Relaxed structures: Li4PCl

Biaxial strain was applied to Li4PCl in the (0001) plane. Positive strain is tensile. Indices refer to the conventional cell of the ordered crystal (R-3m). The atoms and the rest of the lattice relaxed, so that the only stress is the imposed one.

Li4PCl (R-3m), relaxed in vdW-DF-cx (SIESTA):
{"group": "R-3m", "cell": {"a": 4.246, "c": 21.402}, "sites": [["Cl", "3b", 0, 0, 0.5], ["Li", "6c", 0, 0, 0.1107], ["Li", "6c", 0, 0, 0.3535], ["P", "3a", 0, 0, 0]]}

Li4PCl (R-3m), -1.5% biaxial strain in the (0001) plane, relaxed in PBEsol (VASP):
{"group": "R-3m", "cell": {"a": 4.12, "c": 21.198}, "sites": [["Cl", "3b", 0, 0, 0.5], ["Li", "6c", 0, 0, 0.1104], ["Li", "6c", 0, 0, 0.3539], ["P", "3a", 0, 0, 0]]}

Li4PCl (R-3m), -1.5% biaxial strain in the (0001) plane, relaxed in vdW-DF-cx (SIESTA):
{"group": "R-3m", "cell": {"a": 4.183, "c": 21.556}, "sites": [["Cl", "3b", 0, 0, 0.5], ["Li", "6c", 0, 0, 0.11], ["Li", "6c", 0, 0, 0.3541], ["P", "3a", 0, 0, 0]]}

Li4PCl (R-3m), -3% biaxial strain in the (0001) plane, relaxed in PBEsol (VASP):
{"group": "R-3m", "cell": {"a": 4.058, "c": 21.322}, "sites": [["Cl", "3b", 0, 0, 0.5], ["Li", "6c", 0, 0, 0.1098], ["Li", "6c", 0, 0, 0.3548], ["P", "3a", 0, 0, 0]]}

Li4PCl (R-3m), -3% biaxial strain in the (0001) plane, relaxed in vdW-DF-cx (SIESTA):
{"group": "R-3m", "cell": {"a": 4.119, "c": 21.697}, "sites": [["Cl", "3b", 0, 0, 0.5], ["Li", "6c", 0, 0, 0.1094], ["Li", "6c", 0, 0, 0.355], ["P", "3a", 0, 0, 0]]}

Li4PCl (R-3m), -4.5% biaxial strain in the (0001) plane, relaxed in PBEsol (VASP):
{"group": "R-3m", "cell": {"a": 3.995, "c": 21.445}, "sites": [["Cl", "3b", 0, 0, 0.5], ["Li", "6c", 0, 0, 0.1092], ["Li", "6c", 0, 0, 0.3559], ["P", "3a", 0, 0, 0]]}

Li4PCl (R-3m), -4.5% biaxial strain in the (0001) plane, relaxed in vdW-DF-cx (SIESTA):
{"group": "R-3m", "cell": {"a": 4.055, "c": 21.819}, "sites": [["Cl", "3b", 0, 0, 0.5], ["Li", "6c", 0, 0, 0.1089], ["Li", "6c", 0, 0, 0.3559], ["P", "3a", 0, 0, 0]]}

Li4PCl (R-3m), -4.5% biaxial strain in the (0001) plane, other dimensions held, relaxed in PBEsol (VASP):
{"group": "R-3m", "cell": {"a": 3.995, "c": 21.072}, "sites": [["Cl", "3b", 0, 0, 0.5], ["Li", "6c", 0, 0, 0.1103], ["Li", "6c", 0, 0, 0.3565], ["P", "3a", 0, 0, 0]]}

Li4PCl (R-3m), -4.5% biaxial strain in the (0001) plane, other dimensions held, relaxed in vdW-DF-cx (SIESTA):
{"group": "R-3m", "cell": {"a": 4.055, "c": 21.401}, "sites": [["Cl", "3b", 0, 0, 0.5], ["Li", "6c", 0, 0, 0.11], ["Li", "6c", 0, 0, 0.3566], ["P", "3a", 0, 0, 0]]}
